Relaxed structures: La3Si2N3O4

In La3Si2N3O4, every La atom was replaced by Al, Y or Lu. Each began in the structure of La3Si2N3O4, and the atoms and the lattice relaxed within its symmetry.

La3Si2N3O4 (I-4m2), relaxed in r2SCAN:
{"group": "I-4m2", "cell": {"a": 3.661, "c": 21.289}, "sites": [["La", "2a", 0, 0, 0], ["La", "4e", 0, 0, 0.1804], ["N", "2b", 0, 0, 0.5], ["N", "4f", 0, 0.5, 0.0949], ["O", "4e", 0, 0, 0.2968], ["O", "4f", 0, 0.5, 0.5959], ["Si", "4e", 0, 0, 0.4173]]}

La3Si2N3O4 (I-4m2), relaxed in PBEsol:
{"group": "I-4m2", "cell": {"a": 3.66, "c": 20.875}, "sites": [["La", "2a", 0, 0, 0], ["La", "4e", 0, 0, 0.1804], ["N", "2b", 0, 0, 0.5], ["N", "4f", 0, 0.5, 0.0956], ["O", "4e", 0, 0, 0.2982], ["O", "4f", 0, 0.5, 0.5973], ["Si", "4e", 0, 0, 0.4153]]}

La3Si2N3O4 (I-4m2), relaxed in HSE06:
{"group": "I-4m2", "cell": {"a": 3.65, "c": 21.15}, "sites": [["La", "2a", 0, 0, 0], ["La", "4e", 0, 0, 0.1802], ["N", "2b", 0, 0, 0.5], ["N", "4f", 0, 0.5, 0.0949], ["O", "4e", 0, 0, 0.2973], ["O", "4f", 0, 0.5, 0.5964], ["Si", "4e", 0, 0, 0.4168]]}

Al3Si2N3O4 (I-4m2), unstable to distortion according to a learned potential, relaxed in PBEsol:
{"group": "I-4m2", "cell": {"a": 3.529, "c": 17.116}, "sites": [["Al", "2a", 0, 0, 0], ["Al", "4e", 0, 0, 0.1822], ["N", "2b", 0, 0, 0.5], ["N", "4f", 0, 0.5, 0.1152], ["O", "4e", 0, 0, 0.2825], ["O", "4f", 0, 0.5, 0.626], ["Si", "4e", 0, 0, 0.3898]]}

Al3Si2N3O4 (I-4m2), unstable to distortion according to a learned potential, relaxed in HSE06:
{"group": "I-4m2", "cell": {"a": 3.501, "c": 17.064}, "sites": [["Al", "2a", 0, 0, 0], ["Al", "4e", 0, 0, 0.1828], ["N", "2b", 0, 0, 0.5], ["N", "4f", 0, 0.5, 0.1126], ["O", "4e", 0, 0, 0.2825], ["O", "4f", 0, 0.5, 0.627], ["Si", "4e", 0, 0, 0.3889]]}

Y3Si2N3O4 (I-4m2), relaxed in PBEsol:
{"group": "I-4m2", "cell": {"a": 3.555, "c": 19.682}, "sites": [["N", "2b", 0, 0, 0.5], ["N", "4f", 0, 0.5, 0.0988], ["O", "4e", 0, 0, 0.2959], ["O", "4f", 0, 0.5, 0.6044], ["Si", "4e", 0, 0, 0.41], ["Y", "2a", 0, 0, 0], ["Y", "4e", 0, 0, 0.1817]]}

Y3Si2N3O4 (I-4m2), relaxed in HSE06:
{"group": "I-4m2", "cell": {"a": 3.543, "c": 19.858}, "sites": [["N", "2b", 0, 0, 0.5], ["N", "4f", 0, 0.5, 0.0985], ["O", "4e", 0, 0, 0.2953], ["O", "4f", 0, 0.5, 0.6035], ["Si", "4e", 0, 0, 0.4111], ["Y", "2a", 0, 0, 0], ["Y", "4e", 0, 0, 0.1816]]}

Lu3Si2N3O4 (I-4m2), unstable to distortion according to a learned potential, relaxed in PBEsol:
{"group": "I-4m2", "cell": {"a": 3.529, "c": 19.372}, "sites": [["Lu", "2a", 0, 0, 0], ["Lu", "4e", 0, 0, 0.1822], ["N", "2b", 0, 0, 0.5], ["N", "4f", 0, 0.5, 0.0998], ["O", "4e", 0, 0, 0.2951], ["O", "4f", 0, 0.5, 0.6072], ["Si", "4e", 0, 0, 0.4083]]}

Lu3Si2N3O4 (I-4m2), unstable to distortion according to a learned potential, relaxed in HSE06:
{"group": "I-4m2", "cell": {"a": 3.52, "c": 19.59}, "sites": [["Lu", "2a", 0, 0, 0], ["Lu", "4e", 0, 0, 0.182], ["N", "2b", 0, 0, 0.5], ["N", "4f", 0, 0.5, 0.0993], ["O", "4e", 0, 0, 0.2946], ["O", "4f", 0, 0.5, 0.6058], ["Si", "4e", 0, 0, 0.4096]]}

Y3Si2N3O4 (I-4m2), held on the lattice of La3Si2N3O4, relaxed in r2SCAN:
{"group": "I-4m2", "cell": {"a": 3.661, "c": 21.29}, "sites": [["N", "2b", 0, 0, 0.5], ["N", "4f", 0, 0.5, 0.0953], ["O", "4e", 0, 0, 0.2921], ["O", "4f", 0, 0.5, 0.6023], ["Si", "4e", 0, 0, 0.4158], ["Y", "2a", 0, 0, 0], ["Y", "4e", 0, 0, 0.1818]]}

Y3Si2N3O4 (I-4m2), held on the lattice of La3Si2N3O4, relaxed in PBEsol:
{"group": "I-4m2", "cell": {"a": 3.66, "c": 20.875}, "sites": [["N", "2b", 0, 0, 0.5], ["N", "4f", 0, 0.5, 0.0963], ["O", "4e", 0, 0, 0.2933], ["O", "4f", 0, 0.5, 0.6041], ["Si", "4e", 0, 0, 0.4136], ["Y", "2a", 0, 0, 0], ["Y", "4e", 0, 0, 0.1816]]}

Y3Si2N3O4 (I-4m2), held on the lattice of La3Si2N3O4, relaxed in HSE06:
{"group": "I-4m2", "cell": {"a": 3.65, "c": 21.149}, "sites": [["N", "2b", 0, 0, 0.5], ["N", "4f", 0, 0.5, 0.0957], ["O", "4e", 0, 0, 0.2924], ["O", "4f", 0, 0.5, 0.6024], ["Si", "4e", 0, 0, 0.4152], ["Y", "2a", 0, 0, 0], ["Y", "4e", 0, 0, 0.1816]]}
